Relaxed structures: Cs2LiInBr6

The Li and In atoms of Cs2LiInBr6 were arranged in different patterns on the sites that they share. All patterns used one cell of 20 atoms with 4 of these sites, and the atoms and the lattice relaxed.

Cs2LiInBr6 (I4/mmm), relaxed in PBE (Quantum ESPRESSO):
{"group": "I4/mmm", "cell": {"a": 7.84, "c": 11.079}, "sites": [["Br", "4e", 0, 0, 0.2459], ["Br", "8h", 0.2457, 0.2457, 0], ["Cs", "4d", 0, 0.5, 0.25], ["In", "2a", 0, 0, 0], ["Li", "2b", 0, 0, 0.5]]}

Cs2LiInBr6 (P4/mmm), P4/mmm order with 67% unlike pairs, relaxed in PBE (Quantum ESPRESSO):
{"group": "P4/mmm", "cell": {"a": 7.913, "c": 5.564}, "sites": [["Br", "1b", 0, 0, 0.5], ["Br", "1d", 0.5, 0.5, 0.5], ["Br", "4j", 0.2609, 0.2609, 0], ["Cs", "2e", 0, 0.5, 0.5], ["In", "1c", 0.5, 0.5, 0], ["Li", "1a", 0, 0, 0]]}

Cs2LiInBr6 (P4/mmm), P4/mmm order with 33% unlike pairs, relaxed in PBE (Quantum ESPRESSO):
{"group": "P4/mmm", "cell": {"a": 5.569, "c": 11.533}, "sites": [["Br", "2e", 0, 0.5, 0.5], ["Br", "2f", 0, 0.5, 0], ["Br", "2h", 0.5, 0.5, 0.2249], ["Cs", "2g", 0, 0, 0.2886], ["In", "1c", 0.5, 0.5, 0], ["Li", "1d", 0.5, 0.5, 0.5]]}
